Relaxed structures: W5Mo

Films of W5Mo with (010) faces were cut to different thicknesses. Each has the bulk's composition, and bare surfaces. Indices refer to the conventional cell of the ordered crystal (Cmmm). On the cubic axes of the simpler crystal in which Mo and W aren't told apart, (010) is of the type {110}. The in-plane lattice was held at the bulk's, and all atoms relaxed.

W5Mo (Cmmm), relaxed in r2SCAN (VASP):
{"group": "Cmmm", "cell": {"a": 3.169, "b": 4.487, "c": 13.439}, "sites": [["Mo", "2b", 0, 0.5, 0], ["W", "2d", 0, 0, 0.5], ["W", "4k", 0, 0, 0.1663], ["W", "4l", 0, 0.5, 0.3331]]}

W5Mo (Cmmm), relaxed in PBEsol (VASP):
{"group": "Cmmm", "cell": {"a": 3.153, "b": 4.463, "c": 13.354}, "sites": [["Mo", "2b", 0, 0.5, 0], ["W", "2d", 0, 0, 0.5], ["W", "4k", 0, 0, 0.166], ["W", "4l", 0, 0.5, 0.333]]}

The (010) surface of W5Mo (Cmmm), 4.5 Å film, relaxed in r2SCAN (VASP):
12
Lattice="13.4386 0 0 0 3.1694 0 0 0 15.2315" pbc="T T F"
W 6.719 1.585 6.54
Mo 0 0 6.625
W 4.526 0 6.563
W 8.913 0 6.563
W 2.284 1.585 6.602
W 11.154 1.585 6.602
W 2.284 0 8.629
W 11.154 0 8.629
Mo 0 1.585 8.606
W 6.719 0 8.691
W 4.526 1.585 8.668
W 8.913 1.585 8.668

The (010) surface of W5Mo (Cmmm), 4.5 Å film, relaxed in PBEsol (VASP):
12
Lattice="13.3543 0 0 0 3.1529 0 0 0 15.2315" pbc="T T F"
Mo 0 0 6.624
W 4.486 0 6.57
W 8.869 0 6.57
W 2.258 1.576 6.603
W 6.677 1.576 6.553
W 11.097 1.576 6.603
W 2.258 0 8.629
W 11.097 0 8.629
Mo 0 1.576 8.607
W 6.677 0 8.679
W 4.486 1.576 8.661
W 8.869 1.576 8.661

The (010) surface of W5Mo (Cmmm), 6.7 Å film, relaxed in r2SCAN (VASP):
18
Lattice="13.4386 0 0 0 3.1694 0 0 0 17.463" pbc="T T F"
Mo 0 0 6.567
W 4.477 0 6.558
W 8.962 0 6.558
W 2.237 1.585 6.565
W 6.719 1.585 6.557
W 11.201 1.585 6.565
W 2.236 0 8.731
W 6.719 0 8.731
W 11.202 0 8.731
Mo 0 1.585 8.731
W 4.479 1.585 8.731
W 8.959 1.585 8.731
Mo 0 0 10.895
W 4.477 0 10.905
W 8.962 0 10.905
W 2.237 1.585 10.898
W 6.719 1.585 10.906
W 11.201 1.585 10.898

The (010) surface of W5Mo (Cmmm), 6.7 Å film, relaxed in PBEsol (VASP):
18
Lattice="13.3543 0 0 0 3.1529 0 0 0 17.463" pbc="T T F"
Mo 0 0 6.582
W 4.446 0 6.568
W 8.908 0 6.568
W 2.219 1.576 6.574
W 6.677 1.576 6.568
W 11.135 1.576 6.574
W 2.219 0 8.731
W 6.677 0 8.731
W 11.135 0 8.731
Mo 0 1.576 8.731
W 4.449 1.576 8.731
W 8.905 1.576 8.731
Mo 0 0 10.881
W 4.446 0 10.895
W 8.908 0 10.895
W 2.219 1.576 10.889
W 6.677 1.576 10.895
W 11.135 1.576 10.889

The (010) surface of W5Mo (Cmmm), 8.9 Å film, relaxed in r2SCAN (VASP):
24
Lattice="13.4386 0 0 0 3.1694 0 0 0 19.6944" pbc="T T F"
W 6.719 1.585 6.549
Mo 0 0 6.56
W 4.478 0 6.551
W 8.961 0 6.551
W 2.244 1.585 6.559
W 11.194 1.585 6.559
W 2.237 0 8.72
W 6.719 0 8.715
W 11.202 0 8.72
Mo 0 1.585 8.71
W 4.48 1.585 8.718
W 8.959 1.585 8.718
Mo 0 0 10.985
W 4.48 0 10.977
W 8.959 0 10.977
W 2.237 1.585 10.975
W 6.719 1.585 10.979
W 11.202 1.585 10.975
W 2.244 0 13.136
W 6.719 0 13.145
W 11.194 0 13.136
Mo 0 1.585 13.135
W 4.478 1.585 13.143
W 8.961 1.585 13.143

The (010) surface of W5Mo (Cmmm), 8.9 Å film, relaxed in PBEsol (VASP):
24
Lattice="13.3543 0 0 0 3.1529 0 0 0 19.6944" pbc="T T F"
Mo 0 0 6.586
W 4.447 0 6.569
W 8.907 0 6.569
W 2.225 1.576 6.577
W 6.677 1.576 6.567
W 11.13 1.576 6.577
W 2.22 0 8.729
W 6.677 0 8.724
W 11.134 0 8.729
Mo 0 1.576 8.721
W 4.45 1.576 8.725
W 8.904 1.576 8.725
Mo 0 0 10.974
W 4.45 0 10.97
W 8.904 0 10.97
W 2.22 1.576 10.965
W 6.677 1.576 10.971
W 11.134 1.576 10.965
W 2.225 0 13.118
W 6.677 0 13.127
W 11.13 0 13.118
Mo 0 1.576 13.108
W 4.447 1.576 13.126
W 8.907 1.576 13.126
